Relaxed structures: Si2CGe

In Si2CGe, one C atom in 8 was replaced by B, N or P. All runs used one cell of 32 atoms, in which the atoms and the lattice relaxed.

Si2CGe (P63mc), relaxed in PBEsol (VASP):
{"group": "P6_3mc", "cell": {"a": 3.421, "c": 11.85}, "sites": [["C", "2b", "1/3", "2/3", 0.2506], ["Ge", "2a", 0, 0, 0.0065], ["Si", "2a", 0, 0, 0.2071], ["Si", "2b", "1/3", "2/3", 0.4118]]}

B substituting for C in Si2CGe (P63mc), 1 in 8, relaxed in PBEsol (VASP):
{"group": "P3m1", "cell": {"a": 6.868, "c": 11.877}, "sites": [["B", "1a", 0, 0, 0.252], ["C", "1b", "1/3", "2/3", 0.7507], ["C", "3d", 0.0035, 0.5018, 0.2499], ["C", "3d", 0.3341, 0.1671, 0.7487], ["Ge", "1c", "2/3", "1/3", 0.4935], ["Ge", "1c", "2/3", "1/3", 0.9955], ["Ge", "3d", 0.167, 0.3339, 0.9919], ["Ge", "3d", 0.169, 0.338, 0.4939], ["Si", "1a", 0, 0, 0.0847], ["Si", "1b", "1/3", "2/3", 0.5913], ["Si", "1c", "2/3", "1/3", 0.2925], ["Si", "1c", "2/3", "1/3", 0.7939], ["Si", "3d", 0.0022, 0.5011, 0.0884], ["Si", "3d", 0.1676, 0.3352, 0.7932], ["Si", "3d", 0.1685, 0.3371, 0.2929], ["Si", "3d", 0.332, 0.166, 0.5869]]}

N substituting for C in Si2CGe (P63mc), 1 in 8, relaxed in PBEsol (VASP):
{"group": "P3m1", "cell": {"a": 6.887, "c": 11.767}, "sites": [["C", "1b", "1/3", "2/3", 0.7533], ["C", "3d", 0.0029, 0.5014, 0.2481], ["C", "3d", 0.333, 0.1665, 0.7484], ["Ge", "1c", "2/3", "1/3", 0.4928], ["Ge", "1c", "2/3", "1/3", 0.9943], ["Ge", "3d", 0.1623, 0.3247, 0.9955], ["Ge", "3d", 0.1686, 0.3372, 0.4928], ["N", "1a", 0, 0, 0.2529], ["Si", "1a", 0, 0, 0.0985], ["Si", "1b", "1/3", "2/3", 0.5912], ["Si", "1c", "2/3", "1/3", 0.2912], ["Si", "1c", "2/3", "1/3", 0.7922], ["Si", "3d", 0.0031, 0.5016, 0.086], ["Si", "3d", 0.1658, 0.3317, 0.7936], ["Si", "3d", 0.1722, 0.3445, 0.2916], ["Si", "3d", 0.3322, 0.1661, 0.5858]]}

P substituting for C in Si2CGe (P63mc), 1 in 8, relaxed in PBEsol (VASP):
{"group": "P3m1", "cell": {"a": 7.01, "c": 11.808}, "sites": [["C", "1b", "1/3", "2/3", 0.7497], ["C", "3d", 0.0074, 0.5037, 0.2503], ["C", "3d", 0.3365, 0.1682, 0.7488], ["Ge", "1c", "2/3", "1/3", 0.4911], ["Ge", "1c", "2/3", "1/3", 0.9992], ["Ge", "3d", 0.1677, 0.3354, 0.4994], ["Ge", "3d", 0.1733, 0.3465, 0.9915], ["P", "1a", 0, 0, 0.2501], ["Si", "1a", 0, 0, 0.0604], ["Si", "1b", "1/3", "2/3", 0.5902], ["Si", "1c", "2/3", "1/3", 0.2885], ["Si", "1c", "2/3", "1/3", 0.7948], ["Si", "3d", 0.0004, 0.5002, 0.088], ["Si", "3d", 0.1691, 0.3382, 0.7912], ["Si", "3d", 0.19, 0.3799, 0.3008], ["Si", "3d", 0.3379, 0.1689, 0.5861]]}
